Relaxed structures: BaSr2Ti3O9

Biaxial strain was applied to BaSr2Ti3O9 in the (100) plane. Positive strain is tensile. The atoms and the rest of the lattice relaxed, so that the only stress is the imposed one.

BaSr2Ti3O9 (P4/mmm), relaxed in LDA+U (SIESTA):
{"group": "P4/mmm", "cell": {"a": 3.911, "c": 11.727}, "sites": [["Ba", "1b", 0, 0, 0.5], ["O", "1d", 0.5, 0.5, 0.5], ["O", "2f", 0, 0.5, 0], ["O", "2h", 0.5, 0.5, 0.1649], ["O", "4i", 0, 0.5, 0.3272], ["Sr", "2g", 0, 0, 0.1645], ["Ti", "1c", 0.5, 0.5, 0], ["Ti", "2h", 0.5, 0.5, 0.3296]]}

BaSr2Ti3O9 (P4/mmm), +1% biaxial strain in the (100) plane, relaxed in PBEsol (VASP):
{"group": "Pmmm", "cell": {"a": 3.898, "b": 3.961, "c": 11.881}, "sites": [["Ba", "1c", 0, 0, 0.5], ["O", "1b", 0.5, 0, 0], ["O", "1e", 0, 0.5, 0], ["O", "1h", 0.5, 0.5, 0.5], ["O", "2r", 0, 0.5, 0.3278], ["O", "2s", 0.5, 0, 0.3271], ["O", "2t", 0.5, 0.5, 0.1649], ["Sr", "2q", 0, 0, 0.1648], ["Ti", "1f", 0.5, 0.5, 0], ["Ti", "2t", 0.5, 0.5, 0.3293]]}

BaSr2Ti3O9 (P4/mmm), +1% biaxial strain in the (100) plane, relaxed in LDA+U (SIESTA):
{"group": "Pmmm", "cell": {"a": 3.889, "b": 3.95, "c": 11.844}, "sites": [["Ba", "1c", 0, 0, 0.5], ["O", "1b", 0.5, 0, 0], ["O", "1e", 0, 0.5, 0], ["O", "1h", 0.5, 0.5, 0.5], ["O", "2r", 0, 0.5, 0.3275], ["O", "2s", 0.5, 0, 0.3268], ["O", "2t", 0.5, 0.5, 0.1648], ["Sr", "2q", 0, 0, 0.1645], ["Ti", "1f", 0.5, 0.5, 0], ["Ti", "2t", 0.5, 0.5, 0.3293]]}

BaSr2Ti3O9 (P4/mmm), +2% biaxial strain in the (100) plane, relaxed in PBEsol (VASP):
{"group": "Pmmm", "cell": {"a": 3.875, "b": 4.0, "c": 11.998}, "sites": [["Ba", "1c", 0, 0, 0.5], ["O", "1b", 0.5, 0, 0], ["O", "1e", 0, 0.5, 0], ["O", "1h", 0.5, 0.5, 0.5], ["O", "2r", 0, 0.5, 0.3281], ["O", "2s", 0.5, 0, 0.3267], ["O", "2t", 0.5, 0.5, 0.1648], ["Sr", "2q", 0, 0, 0.1648], ["Ti", "1f", 0.5, 0.5, 0], ["Ti", "2t", 0.5, 0.5, 0.329]]}

BaSr2Ti3O9 (P4/mmm), +2% biaxial strain in the (100) plane, relaxed in LDA+U (SIESTA):
{"group": "Pmmm", "cell": {"a": 3.868, "b": 3.989, "c": 11.961}, "sites": [["Ba", "1c", 0, 0, 0.5], ["O", "1b", 0.5, 0, 0], ["O", "1e", 0, 0.5, 0], ["O", "1h", 0.5, 0.5, 0.5], ["O", "2r", 0, 0.5, 0.3278], ["O", "2s", 0.5, 0, 0.3265], ["O", "2t", 0.5, 0.5, 0.1648], ["Sr", "2q", 0, 0, 0.1645], ["Ti", "1f", 0.5, 0.5, 0], ["Ti", "2t", 0.5, 0.5, 0.3291]]}

BaSr2Ti3O9 (P4/mmm), +3% biaxial strain in the (100) plane, relaxed in PBEsol (VASP):
{"group": "Pmmm", "cell": {"a": 3.855, "b": 4.04, "c": 12.116}, "sites": [["Ba", "1c", 0, 0, 0.5], ["O", "1b", 0.5, 0, 0], ["O", "1e", 0, 0.5, 0], ["O", "1h", 0.5, 0.5, 0.5], ["O", "2r", 0, 0.5, 0.3283], ["O", "2s", 0.5, 0, 0.3262], ["O", "2t", 0.5, 0.5, 0.1648], ["Sr", "2q", 0, 0, 0.1648], ["Ti", "1f", 0.5, 0.5, 0], ["Ti", "2t", 0.5, 0.5, 0.3287]]}

BaSr2Ti3O9 (P4/mmm), +3% biaxial strain in the (100) plane, relaxed in LDA+U (SIESTA):
{"group": "Pmmm", "cell": {"a": 3.847, "b": 4.028, "c": 12.079}, "sites": [["Ba", "1c", 0, 0, 0.5], ["O", "1b", 0.5, 0, 0], ["O", "1e", 0, 0.5, 0], ["O", "1h", 0.5, 0.5, 0.5], ["O", "2r", 0, 0.5, 0.3281], ["O", "2s", 0.5, 0, 0.3261], ["O", "2t", 0.5, 0.5, 0.1647], ["Sr", "2q", 0, 0, 0.1646], ["Ti", "1f", 0.5, 0.5, 0], ["Ti", "2t", 0.5, 0.5, 0.3289]]}

BaSr2Ti3O9 (P4/mmm), +3% biaxial strain in the (100) plane, other dimensions held, relaxed in PBEsol (VASP):
{"group": "Pmmm", "cell": {"a": 3.922, "b": 4.04, "c": 12.116}, "sites": [["Ba", "1c", 0, 0, 0.5], ["O", "1b", 0.5, 0, 0], ["O", "1e", 0, 0.5, 0], ["O", "1h", 0.5, 0.5, 0.5], ["O", "2r", 0, 0.5, 0.3279], ["O", "2s", 0.5, 0, 0.3266], ["O", "2t", 0.5, 0.5, 0.1648], ["Sr", "2q", 0, 0, 0.1649], ["Ti", "1f", 0.5, 0.5, 0], ["Ti", "2t", 0.5, 0.5, 0.3287]]}

BaSr2Ti3O9 (P4/mmm), +3% biaxial strain in the (100) plane, other dimensions held, relaxed in LDA+U (SIESTA):
{"group": "Pmmm", "cell": {"a": 3.911, "b": 4.028, "c": 12.079}, "sites": [["Ba", "1c", 0, 0, 0.5], ["O", "1b", 0.5, 0, 0], ["O", "1e", 0, 0.5, 0], ["O", "1h", 0.5, 0.5, 0.5], ["O", "2r", 0, 0.5, 0.3278], ["O", "2s", 0.5, 0, 0.3265], ["O", "2t", 0.5, 0.5, 0.1647], ["Sr", "2q", 0, 0, 0.1646], ["Ti", "1f", 0.5, 0.5, 0], ["Ti", "2t", 0.5, 0.5, 0.3289]]}
